Relaxed structures: Zr3Nb2C5

Hydrostatic pressure was applied to Zr3Nb2C5. The atoms and the lattice relaxed at each pressure.

Zr3Nb2C5 (I4/mmm), at 5 GPa, relaxed in PBE (VASP):
{"group": "I4/mmm", "cell": {"a": 3.247, "c": 22.861}, "sites": [["C", "2a", 0, 0, 0], ["C", "4e", 0, 0, 0.1971], ["C", "4e", 0, 0, 0.4004], ["Nb", "4e", 0, 0, 0.0997], ["Zr", "2b", 0, 0, 0.5], ["Zr", "4e", 0, 0, 0.3008]]}

Zr3Nb2C5 (I4/mmm), at 10 GPa, relaxed in PBE (VASP):
{"group": "I4/mmm", "cell": {"a": 3.227, "c": 22.728}, "sites": [["C", "2a", 0, 0, 0], ["C", "4e", 0, 0, 0.1972], ["C", "4e", 0, 0, 0.4004], ["Nb", "4e", 0, 0, 0.0997], ["Zr", "2b", 0, 0, 0.5], ["Zr", "4e", 0, 0, 0.3008]]}

Zr3Nb2C5 (I4/mmm), at 20 GPa, relaxed in PBE (VASP):
{"group": "I4/mmm", "cell": {"a": 3.193, "c": 22.49}, "sites": [["C", "2a", 0, 0, 0], ["C", "4e", 0, 0, 0.1973], ["C", "4e", 0, 0, 0.4004], ["Nb", "4e", 0, 0, 0.0997], ["Zr", "2b", 0, 0, 0.5], ["Zr", "4e", 0, 0, 0.3006]]}
